Relaxed structures: In4AlBN6

Hydrostatic pressure was applied to In4AlBN6. The atoms and the lattice relaxed at each pressure.

In4AlBN6 (P3m1), at 4 GPa, relaxed in PBEsol (VASP):
{"group": "P3m1", "cell": {"a": 3.325, "c": 16.025}, "sites": [["Al", "1c", "2/3", "1/3", 0.6412], ["B", "1a", 0, 0, 0.5241], ["In", "1a", 0, 0, 0.1774], ["In", "1a", 0, 0, 0.8091], ["In", "1c", "2/3", "1/3", 0.3617], ["In", "1c", "2/3", "1/3", 0.9932], ["N", "1a", 0, 0, 0.3096], ["N", "1a", 0, 0, 0.6141], ["N", "1a", 0, 0, 0.9412], ["N", "1c", "2/3", "1/3", 0.1254], ["N", "1c", "2/3", "1/3", 0.4959], ["N", "1c", "2/3", "1/3", 0.757]]}

In4AlBN6 (P3m1), at 8 GPa, relaxed in PBEsol (VASP):
{"group": "P3m1", "cell": {"a": 3.293, "c": 15.969}, "sites": [["Al", "1c", "2/3", "1/3", 0.6415], ["B", "1a", 0, 0, 0.5237], ["In", "1a", 0, 0, 0.1778], ["In", "1a", 0, 0, 0.8096], ["In", "1c", "2/3", "1/3", 0.3621], ["In", "1c", "2/3", "1/3", 0.9937], ["N", "1a", 0, 0, 0.3093], ["N", "1a", 0, 0, 0.6139], ["N", "1a", 0, 0, 0.941], ["N", "1c", "2/3", "1/3", 0.1251], ["N", "1c", "2/3", "1/3", 0.4956], ["N", "1c", "2/3", "1/3", 0.7568]]}

In4AlBN6 (P3m1), at 12 GPa, relaxed in PBEsol (VASP):
{"group": "P3m1", "cell": {"a": 3.263, "c": 15.924}, "sites": [["Al", "1c", "2/3", "1/3", 0.6418], ["B", "1a", 0, 0, 0.5233], ["In", "1a", 0, 0, 0.1782], ["In", "1a", 0, 0, 0.8101], ["In", "1c", "2/3", "1/3", 0.3624], ["In", "1c", "2/3", "1/3", 0.9941], ["N", "1a", 0, 0, 0.3089], ["N", "1a", 0, 0, 0.6137], ["N", "1a", 0, 0, 0.9408], ["N", "1c", "2/3", "1/3", 0.1248], ["N", "1c", "2/3", "1/3", 0.4953], ["N", "1c", "2/3", "1/3", 0.7566]]}

In4AlBN6 (P3m1), at 16 GPa, relaxed in PBEsol (VASP):
{"group": "P3m1", "cell": {"a": 3.235, "c": 15.888}, "sites": [["Al", "1c", "2/3", "1/3", 0.642], ["B", "1a", 0, 0, 0.5229], ["In", "1a", 0, 0, 0.1786], ["In", "1a", 0, 0, 0.8105], ["In", "1c", "2/3", "1/3", 0.3628], ["In", "1c", "2/3", "1/3", 0.9945], ["N", "1a", 0, 0, 0.3087], ["N", "1a", 0, 0, 0.6135], ["N", "1a", 0, 0, 0.9405], ["N", "1c", "2/3", "1/3", 0.1246], ["N", "1c", "2/3", "1/3", 0.4951], ["N", "1c", "2/3", "1/3", 0.7564]]}
